Crystal record: ZrWAg (P4/nmm)

This crystal was built from ZrTaAg (P4/nmm) by replacing Ta by W.

Our DFT code relaxed the cell in r2SCAN, with our DFT code's soft PAW datasets, plane waves to 500 eV, Gaussian smearing of 0.1 eV. A copy was also relaxed with PBEsol (our DFT code).

Computing times, on virtual CPUs of a shared AMD EPYC server
Method | k-points | One run
r2SCAN (our DFT code) | 11×11×4 | 48 s on 1 CPU
PBEsol (our DFT code) | 11×11×4 | 32 s on 1 CPU
MS2 (VASP) | 11×11×4 | not given
HISS+SOC (our DFT code) | 9×9×3 | 2.4 min on 12 CPUs
HSE06 (our DFT code) | 9×9×3 | 37 s on 4 CPUs
One run is the wall time to compute the 6-atom cell from scratch, at fixed geometry with those k-points, plus any analysis of its bands, orbitals and charges, which differs between methods.

The plasma energy is the unscreened one, from the bands' slopes on the Fermi surface, which was sampled on a fine grid of its own, and not on the k-mesh. It is not the plasmon's energy, which is shifted by transitions between bands. Among metals that have been measured, Drude fits to optical data mostly come within 10% of such values for simple and noble metals. They are up to about 40% lower for transition metals and their compounds, and lower still for strongly correlated ones. The mean over directions is a root mean square. Spin-orbit coupling can matter with W: in tests on metals with 5d elements, it lowered the plasma energy by 5% typically and 17% at most. The resistivity is only the part that phonons cause in a perfect, ordered crystal, by the Boltzmann equation with harmonic phonons and no thermal expansion. In tests, half of 74 compounds measured 1.1 to 2 times r2SCAN's value, or 1.2 to 2.1 times PBEsol's, in part from their defects. A quarter measured more, carbides often several times as much, and a few about a third less than was computed. Spin-orbit coupling is left out, and can matter with W: in tests with Ta, W, Re, Ir and Pt, leaving it out put the resistivity 4 to 36% low. The mean over directions is the inverse of the mean conductivity, and is near a polycrystal's value.

The crystal is tetragonal (P4/nmm). Its primitive cell in POSCAR format:
ZrWAg
1.0
3.2817 0 0
0 3.2817 0
0 0 10.2044
Zr Ag W
2 2 2
Direct
0.5 0 0.2548
0 0.5 0.7452
0.5 0 0.9228
0 0.5 0.0772
0.5 0 0.5718
0 0.5 0.4282

Property | r2SCAN | PBEsol
Formation energy (eV/atom) | −0.001 | −0.029
Volume per atom (Å³) | 18.32 | 17.82
Resistivity from phonons at 300 K (mean over directions), in μΩ cm | n/a | 20.8
Drude plasma energy (mean over directions), in eV | 4.26 | 4.36

It has no band gap in r2SCAN, and the states at the Fermi level are mainly Zr d and W d. It has none in HISS+SOC or HSE06 either. The force field EAM has no result, as it relaxes the crystal to another structure.

At 0 K, PBEsol finds no imaginary vibration in a supercell of 192 atoms.